Relaxed structures: Bi2O2Se

A uniaxial stress strained Bi2O2Se along [100]. Positive strain is tensile. The atoms and the rest of the lattice relaxed, so that the only stress is the imposed one.

Bi2O2Se (I4/mmm), relaxed in LAK (VASP):
{"group": "I4/mmm", "cell": {"a": 3.944, "c": 12.57}, "sites": [["Bi", "4e", 0, 0, 0.3503], ["O", "4d", 0, 0.5, 0.25], ["Se", "2a", 0, 0, 0]]}

Bi2O2Se (I4/mmm), relaxed in r2SCAN0 (our DFT code):
{"group": "I4/mmm", "cell": {"a": 3.862, "c": 12.2}, "sites": [["Bi", "4e", 0, 0, 0.3519], ["O", "4d", 0, 0.5, 0.25], ["Se", "2a", 0, 0, 0]]}

Bi2O2Se (I4/mmm), relaxed in LDA (CP2K):
{"group": "I4/mmm", "cell": {"a": 3.868, "c": 12.12}, "sites": [["Bi", "4e", 0, 0, 0.3547], ["O", "4d", 0, 0.5, 0.25], ["Se", "2a", 0, 0, 0]]}

Bi2O2Se (I4/mmm), -1.5% uniaxial strain along [100], relaxed in HSE06 (our DFT code):
{"group": "Immm", "cell": {"a": 3.817, "b": 3.898, "c": 12.285}, "sites": [["Bi", "4i", 0, 0, 0.3526], ["O", "4j", 0, 0.5, 0.2511], ["Se", "2a", 0, 0, 0]]}

Bi2O2Se (I4/mmm), -1.5% uniaxial strain along [100], relaxed in PBEsol (our DFT code):
{"group": "Immm", "cell": {"a": 3.815, "b": 3.898, "c": 12.188}, "sites": [["Bi", "4i", 0, 0, 0.3544], ["O", "4j", 0, 0.5, 0.2513], ["Se", "2a", 0, 0, 0]]}

Bi2O2Se (I4/mmm), -1.5% uniaxial strain along [100], relaxed in r2SCAN (our DFT code):
{"group": "Immm", "cell": {"a": 3.835, "b": 3.916, "c": 12.324}, "sites": [["Bi", "4i", 0, 0, 0.3527], ["O", "4j", 0, 0.5, 0.2512], ["Se", "2a", 0, 0, 0]]}

Bi2O2Se (I4/mmm), -1.5% uniaxial strain along [100], relaxed in LAK (VASP):
{"group": "Immm", "cell": {"a": 3.885, "b": 3.967, "c": 12.609}, "sites": [["Bi", "4i", 0, 0, 0.3505], ["O", "4j", 0, 0.5, 0.2511], ["Se", "2a", 0, 0, 0]]}

Bi2O2Se (I4/mmm), -1.5% uniaxial strain along [100], relaxed in r2SCAN0 (our DFT code):
{"group": "Immm", "cell": {"a": 3.804, "b": 3.886, "c": 12.24}, "sites": [["Bi", "4i", 0, 0, 0.3522], ["O", "4j", 0, 0.5, 0.2511], ["Se", "2a", 0, 0, 0]]}

Bi2O2Se (I4/mmm), -1.5% uniaxial strain along [100], relaxed in LDA (CP2K):
{"group": "Immm", "cell": {"a": 3.809, "b": 3.893, "c": 12.16}, "sites": [["Bi", "4i", 0, 0, 0.3549], ["O", "4j", 0, 0.5, 0.2515], ["Se", "2a", 0, 0, 0]]}

Bi2O2Se (I4/mmm), -0.75% uniaxial strain along [100], relaxed in HSE06 (our DFT code):
{"group": "Immm", "cell": {"a": 3.846, "b": 3.887, "c": 12.264}, "sites": [["Bi", "4i", 0, 0, 0.3525], ["O", "4j", 0, 0.5, 0.2505], ["Se", "2a", 0, 0, 0]]}

Bi2O2Se (I4/mmm), -0.75% uniaxial strain along [100], relaxed in PBEsol (our DFT code):
{"group": "Immm", "cell": {"a": 3.844, "b": 3.885, "c": 12.168}, "sites": [["Bi", "4i", 0, 0, 0.3543], ["O", "4j", 0, 0.5, 0.2507], ["Se", "2a", 0, 0, 0]]}

Bi2O2Se (I4/mmm), -0.75% uniaxial strain along [100], relaxed in r2SCAN (our DFT code):
{"group": "Immm", "cell": {"a": 3.864, "b": 3.904, "c": 12.304}, "sites": [["Bi", "4i", 0, 0, 0.3526], ["O", "4j", 0, 0.5, 0.2506], ["Se", "2a", 0, 0, 0]]}

Bi2O2Se (I4/mmm), -0.75% uniaxial strain along [100], relaxed in LAK (VASP):
{"group": "Immm", "cell": {"a": 3.915, "b": 3.956, "c": 12.586}, "sites": [["Bi", "4i", 0, 0, 0.3504], ["O", "4j", 0, 0.5, 0.2505], ["Se", "2a", 0, 0, 0]]}

Bi2O2Se (I4/mmm), -0.75% uniaxial strain along [100], relaxed in r2SCAN0 (our DFT code):
{"group": "Immm", "cell": {"a": 3.833, "b": 3.874, "c": 12.219}, "sites": [["Bi", "4i", 0, 0, 0.3521], ["O", "4j", 0, 0.5, 0.2505], ["Se", "2a", 0, 0, 0]]}

Bi2O2Se (I4/mmm), -0.75% uniaxial strain along [100], relaxed in LDA (CP2K):
{"group": "Immm", "cell": {"a": 3.838, "b": 3.881, "c": 12.14}, "sites": [["Bi", "4i", 0, 0, 0.3548], ["O", "4j", 0, 0.5, 0.2507], ["Se", "2a", 0, 0, 0]]}

Bi2O2Se (I4/mmm), +0.75% uniaxial strain along [100], relaxed in HSE06 (our DFT code):
{"group": "Immm", "cell": {"a": 3.864, "b": 3.904, "c": 12.225}, "sites": [["Bi", "4i", 0, 0, 0.3522], ["O", "4j", 0, 0.5, 0.2505], ["Se", "2a", 0, 0, 0]]}

Bi2O2Se (I4/mmm), +0.75% uniaxial strain along [100], relaxed in PBEsol (our DFT code):
{"group": "Immm", "cell": {"a": 3.861, "b": 3.902, "c": 12.128}, "sites": [["Bi", "4i", 0, 0, 0.3541], ["O", "4j", 0, 0.5, 0.2506], ["Se", "2a", 0, 0, 0]]}

Bi2O2Se (I4/mmm), +0.75% uniaxial strain along [100], relaxed in r2SCAN (our DFT code):
{"group": "Immm", "cell": {"a": 3.881, "b": 3.922, "c": 12.264}, "sites": [["Bi", "4i", 0, 0, 0.3523], ["O", "4j", 0, 0.5, 0.2506], ["Se", "2a", 0, 0, 0]]}

Bi2O2Se (I4/mmm), +0.75% uniaxial strain along [100], relaxed in LAK (VASP):
{"group": "Immm", "cell": {"a": 3.933, "b": 3.974, "c": 12.548}, "sites": [["Bi", "4i", 0, 0, 0.3502], ["O", "4j", 0, 0.5, 0.2505], ["Se", "2a", 0, 0, 0]]}

Bi2O2Se (I4/mmm), +0.75% uniaxial strain along [100], relaxed in r2SCAN0 (our DFT code):
{"group": "Immm", "cell": {"a": 3.851, "b": 3.891, "c": 12.18}, "sites": [["Bi", "4i", 0, 0, 0.3518], ["O", "4j", 0, 0.5, 0.2505], ["Se", "2a", 0, 0, 0]]}

Bi2O2Se (I4/mmm), +0.75% uniaxial strain along [100], relaxed in LDA (CP2K):
{"group": "Immm", "cell": {"a": 3.857, "b": 3.896, "c": 12.1}, "sites": [["Bi", "4i", 0, 0, 0.3546], ["O", "4j", 0, 0.5, 0.2506], ["Se", "2a", 0, 0, 0]]}

Bi2O2Se (I4/mmm), +1.5% uniaxial strain along [100], relaxed in HSE06 (our DFT code):
{"group": "Immm", "cell": {"a": 3.853, "b": 3.933, "c": 12.206}, "sites": [["Bi", "4i", 0, 0, 0.3521], ["O", "4j", 0, 0.5, 0.251], ["Se", "2a", 0, 0, 0]]}

Bi2O2Se (I4/mmm), +1.5% uniaxial strain along [100], relaxed in PBEsol (our DFT code):
{"group": "Immm", "cell": {"a": 3.85, "b": 3.931, "c": 12.107}, "sites": [["Bi", "4i", 0, 0, 0.354], ["O", "4j", 0, 0.5, 0.2513], ["Se", "2a", 0, 0, 0]]}

Bi2O2Se (I4/mmm), +1.5% uniaxial strain along [100], relaxed in r2SCAN (our DFT code):
{"group": "Immm", "cell": {"a": 3.87, "b": 3.952, "c": 12.245}, "sites": [["Bi", "4i", 0, 0, 0.3522], ["O", "4j", 0, 0.5, 0.2511], ["Se", "2a", 0, 0, 0]]}

Bi2O2Se (I4/mmm), +1.5% uniaxial strain along [100], relaxed in LAK (VASP):
{"group": "Immm", "cell": {"a": 3.922, "b": 4.003, "c": 12.529}, "sites": [["Bi", "4i", 0, 0, 0.35], ["O", "4j", 0, 0.5, 0.251], ["Se", "2a", 0, 0, 0]]}

Bi2O2Se (I4/mmm), +1.5% uniaxial strain along [100], relaxed in r2SCAN0 (our DFT code):
{"group": "Immm", "cell": {"a": 3.84, "b": 3.92, "c": 12.161}, "sites": [["Bi", "4i", 0, 0, 0.3517], ["O", "4j", 0, 0.5, 0.251], ["Se", "2a", 0, 0, 0]]}

Bi2O2Se (I4/mmm), +1.5% uniaxial strain along [100], relaxed in LDA (CP2K):
{"group": "Immm", "cell": {"a": 3.845, "b": 3.925, "c": 12.08}, "sites": [["Bi", "4i", 0, 0, 0.3545], ["O", "4j", 0, 0.5, 0.2513], ["Se", "2a", 0, 0, 0]]}

Bi2O2Se (I4/mmm), +1.5% uniaxial strain along [100], other dimensions held, relaxed in HSE06 (our DFT code):
{"group": "Immm", "cell": {"a": 3.875, "b": 3.933, "c": 12.244}, "sites": [["Bi", "4i", 0, 0, 0.3517], ["O", "4j", 0, 0.5, 0.2507], ["Se", "2a", 0, 0, 0]]}

Bi2O2Se (I4/mmm), +1.5% uniaxial strain along [100], other dimensions held, relaxed in PBEsol (our DFT code):
{"group": "Immm", "cell": {"a": 3.873, "b": 3.931, "c": 12.148}, "sites": [["Bi", "4i", 0, 0, 0.3535], ["O", "4j", 0, 0.5, 0.2509], ["Se", "2a", 0, 0, 0]]}

Bi2O2Se (I4/mmm), +1.5% uniaxial strain along [100], other dimensions held, relaxed in r2SCAN (our DFT code):
{"group": "Immm", "cell": {"a": 3.893, "b": 3.952, "c": 12.281}, "sites": [["Bi", "4i", 0, 0, 0.3518], ["O", "4j", 0, 0.5, 0.2508], ["Se", "2a", 0, 0, 0]]}

Bi2O2Se (I4/mmm), +1.5% uniaxial strain along [100], other dimensions held, relaxed in LAK (VASP):
{"group": "Immm", "cell": {"a": 3.944, "b": 4.003, "c": 12.567}, "sites": [["Bi", "4i", 0, 0, 0.3496], ["O", "4j", 0, 0.5, 0.2507], ["Se", "2a", 0, 0, 0]]}

Bi2O2Se (I4/mmm), +1.5% uniaxial strain along [100], other dimensions held, relaxed in r2SCAN0 (our DFT code):
{"group": "Immm", "cell": {"a": 3.862, "b": 3.92, "c": 12.2}, "sites": [["Bi", "4i", 0, 0, 0.3513], ["O", "4j", 0, 0.5, 0.2507], ["Se", "2a", 0, 0, 0]]}

Bi2O2Se (I4/mmm), +1.5% uniaxial strain along [100], other dimensions held, relaxed in LDA (CP2K):
{"group": "Immm", "cell": {"a": 3.867, "b": 3.925, "c": 12.123}, "sites": [["Bi", "4i", 0, 0, 0.3541], ["O", "4j", 0, 0.5, 0.251], ["Se", "2a", 0, 0, 0]]}
